Relaxed structures: Y2CuZnAs2O2

One point defect at a time was put into Y2CuZnAs2O2: Zn vacancy; As vacancy; Cu-on-Y antisite. The perfect cell has 32 atoms. Its lattice was held, and the atoms relaxed.

Y2CuZnAs2O2 (P-4m2), relaxed in PBEsol:
{"group": "P-4m2", "cell": {"a": 3.833, "c": 8.882}, "sites": [["As", "2g", 0, 0.5, 0.8211], ["Cu", "1a", 0, 0, 0], ["O", "1c", 0.5, 0.5, 0.5], ["O", "1d", 0, 0, 0.5], ["Y", "2g", 0, 0.5, 0.3748], ["Zn", "1b", 0.5, 0.5, 0]]}

A neutral Zn vacancy in Y2CuZnAs2O2 (P-4m2), 32-atom cell, relaxed in r2SCAN:
{"group": "I-4m2", "cell": {"a": 7.727, "c": 18.002}, "sites": [["As", "8i", 0, 0.2333, 0.0828], ["As", "8i", 0, 0.2519, 0.5867], ["Cu", "8g", 0.2462, 0.2462, 0], ["O", "2c", 0, 0.5, 0.25], ["O", "2d", 0, 0.5, 0.75], ["O", "4e", 0, 0, 0.2516], ["O", "8h", 0.249, 0.251, 0.25], ["Y", "8i", 0, 0.2484, 0.8114], ["Y", "8i", 0, 0.2517, 0.3126], ["Zn", "2b", 0, 0, 0.5], ["Zn", "4f", 0, 0.5, 0.0046]]}

A neutral Zn vacancy in Y2CuZnAs2O2 (P-4m2), 32-atom cell, relaxed in PBEsol:
{"group": "I-4m2", "cell": {"a": 7.665, "c": 17.765}, "sites": [["As", "8i", 0, 0.2265, 0.0821], ["As", "8i", 0, 0.2529, 0.5883], ["Cu", "8g", 0.249, 0.249, 0], ["O", "2c", 0, 0.5, 0.25], ["O", "2d", 0, 0.5, 0.75], ["O", "4e", 0, 0, 0.252], ["O", "8h", 0.2486, 0.2514, 0.25], ["Y", "8i", 0, 0.2483, 0.8119], ["Y", "8i", 0, 0.2517, 0.3137], ["Zn", "2b", 0, 0, 0.5], ["Zn", "4f", 0, 0.5, 0.0061]]}

A neutral As vacancy in Y2CuZnAs2O2 (P-4m2), 32-atom cell, relaxed in r2SCAN:
{"group": "Imm2", "cell": {"a": 7.727, "b": 7.727, "c": 18.002}, "sites": [["As", "2a", 0, 0, 0.1643], ["As", "2b", 0, 0.5, 0.1607], ["As", "2b", 0, 0.5, 0.6627], ["As", "8e", 0.2441, 0.2476, 0.8372], ["Cu", "4c", 0.2485, 0.5, 0.7517], ["Cu", "4c", 0.2491, 0.5, 0.2488], ["O", "4c", 0.2485, 0, 0.5029], ["O", "4c", 0.2487, 0, 0.9995], ["O", "4d", 0, 0.2481, 0.5034], ["O", "4d", 0, 0.249, 0.9994], ["Y", "2a", 0, 0, 0.4398], ["Y", "2a", 0, 0, 0.9352], ["Y", "2b", 0, 0.5, 0.4389], ["Y", "2b", 0, 0.5, 0.9382], ["Y", "8e", 0.2454, 0.2459, 0.0624], ["Zn", "4d", 0, 0.2227, 0.742], ["Zn", "4d", 0, 0.2512, 0.2529]]}

A neutral As vacancy in Y2CuZnAs2O2 (P-4m2), 32-atom cell, relaxed in PBEsol:
{"group": "Imm2", "cell": {"a": 7.665, "b": 7.665, "c": 17.765}, "sites": [["As", "2a", 0, 0, 0.1632], ["As", "2b", 0, 0.5, 0.1595], ["As", "2b", 0, 0.5, 0.6614], ["As", "8e", 0.2421, 0.2476, 0.8382], ["Cu", "4c", 0.2464, 0.5, 0.2488], ["Cu", "4c", 0.2478, 0.5, 0.7516], ["O", "4c", 0.2483, 0, 0.503], ["O", "4c", 0.2489, 0, 0.9997], ["O", "4d", 0, 0.2481, 0.5031], ["O", "4d", 0, 0.249, 0.9999], ["Y", "2a", 0, 0, 0.4388], ["Y", "2a", 0, 0, 0.9352], ["Y", "2b", 0, 0.5, 0.4382], ["Y", "2b", 0, 0.5, 0.9381], ["Y", "8e", 0.2461, 0.2461, 0.0634], ["Zn", "4d", 0, 0.2207, 0.7401], ["Zn", "4d", 0, 0.2504, 0.2534]]}

A neutral Cu-on-Y antisite in Y2CuZnAs2O2 (P-4m2), 32-atom cell, relaxed in r2SCAN:
32
Lattice="0 7.7272 0 -7.7272 0 0 3.8636 3.8636 9.0012" pbc="T T T"
Cu 0 3.885 -0.001
Cu 0 7.706 -0.001
As -5.768 3.881 1.541
As -1.959 3.881 1.541
As -5.768 7.709 1.541
As -1.959 7.709 1.541
Y -3.864 1.932 3.367
Y -3.864 5.795 3.355
Y 0 5.795 3.366
Cu 0 1.932 4.214
O -3.864 3.865 4.471
O 0 3.872 4.506
O -5.793 5.795 4.468
O -1.934 5.795 4.468
O -3.864 7.725 4.471
O 0 7.718 4.506
O -5.789 9.659 4.505
O -1.938 9.659 4.505
Y -1.942 3.874 5.588
Y 1.942 3.874 5.588
Y -1.942 7.717 5.588
Y 1.942 7.717 5.588
As -3.864 5.795 7.419
As 0 5.795 7.384
As -3.864 9.659 7.389
As 0 9.659 7.353
Cu 0 3.852 8.93
Cu 0 7.739 8.93
Zn -1.911 9.659 8.949
Zn 1.911 9.659 8.949
Zn -1.929 5.795 9
Zn 1.929 5.795 9

A neutral Cu-on-Y antisite in Y2CuZnAs2O2 (P-4m2), 32-atom cell, relaxed in PBEsol:
32
Lattice="0 7.6654 0 -7.6654 0 0 3.8327 3.8327 8.8825" pbc="T T T"
As -5.737 3.841 1.549
As -1.928 3.841 1.549
As -5.737 7.658 1.549
As -1.928 7.658 1.549
Y -3.833 1.916 3.305
Y -3.833 5.749 3.296
Y 0 5.749 3.307
Cu 0 1.916 4.175
O -5.737 1.916 4.44
O -1.929 1.916 4.44
O -3.833 3.835 4.409
O 0 3.848 4.444
O -5.745 5.749 4.408
O -1.92 5.749 4.408
O -3.833 7.663 4.409
O 0 7.65 4.444
Y -1.928 3.844 5.528
Y 1.928 3.844 5.528
Y -1.928 7.654 5.528
Y 1.928 7.654 5.528
As 0 9.582 7.24
As -3.833 5.749 7.289
As 0 5.749 7.261
As -3.833 9.582 7.264
Cu 0 3.823 8.824
Cu 0 7.676 8.824
Zn -1.897 9.582 8.84
Zn 1.897 9.582 8.84
Zn -1.913 5.749 8.872
Zn 1.913 5.749 8.872
Cu -3.833 7.687 8.866
Cu -3.833 11.476 8.866
